Relaxed structures: BaSrSi4

Films of BaSrSi4 with (100) faces were cut to different thicknesses. Each has the bulk's composition, and bare surfaces. The in-plane lattice was held at the bulk's, and all atoms relaxed.

The (100) surface of BaSrSi4 (I-4m2), 4.5 Å film, relaxed in PBEsol (Quantum ESPRESSO):
12
Lattice="4.4874 0 0 0 13.896 0 0 0 15.2483" pbc="T T F"
Ba 0 3.853 5.877
Sr 2.244 13.447 6.221
Si 2.244 6.029 6.66
Si 0 11.401 6.822
Si 2.244 8.203 7.511
Si 0 9.177 7.516
Si 0 1.255 7.738
Si 2.244 2.229 7.732
Si 2.244 4.453 8.426
Si 0 12.977 8.589
Sr 0 6.499 9.027
Ba 2.244 10.801 9.371

The (100) surface of BaSrSi4 (I-4m2), 6.7 Å film, relaxed in PBEsol (Quantum ESPRESSO):
18
Lattice="4.4874 0 0 0 13.896 0 0 0 17.4966" pbc="T T F"
Ba 0 3.535 6.429
Si 2.244 8.101 6.544
Si 0 11.63 6.547
Si 2.244 5.778 6.577
Si 0 9.267 6.559
Sr 2.244 13.764 6.657
Si 0 1.161 8.748
Si 2.244 2.335 8.748
Si 2.244 4.709 8.748
Sr 0 6.939 8.748
Ba 2.244 10.44 8.748
Si 0 12.698 8.748
Sr 2.244 13.764 10.84
Si 2.244 5.778 10.919
Si 0 9.267 10.938
Si 0 11.63 10.95
Si 2.244 8.101 10.953
Ba 0 3.535 11.068

The (100) surface of BaSrSi4 (I-4m2), 9.0 Å film, relaxed in PBEsol (Quantum ESPRESSO):
24
Lattice="4.4874 0 0 0 13.896 0 0 0 19.7448" pbc="T T F"
Ba 0 3.604 6.339
Si 2.244 5.84 6.627
Sr 2.244 13.672 6.634
Si 2.244 8.156 6.652
Si 0 9.223 6.653
Si 0 11.573 6.659
Si 2.244 2.301 8.522
Si 0 1.174 8.566
Si 2.244 4.665 8.709
Si 0 12.739 8.794
Sr 0 6.97 8.86
Ba 2.244 10.408 8.897
Ba 0 3.46 10.848
Sr 2.244 0.022 10.885
Si 2.244 5.791 10.951
Si 0 11.613 11.036
Si 2.244 8.122 11.179
Si 0 9.249 11.223
Si 0 1.208 13.093
Si 2.244 2.275 13.092
Si 2.244 4.625 13.085
Sr 0 6.724 13.111
Si 0 12.788 13.118
Ba 2.244 10.552 13.406
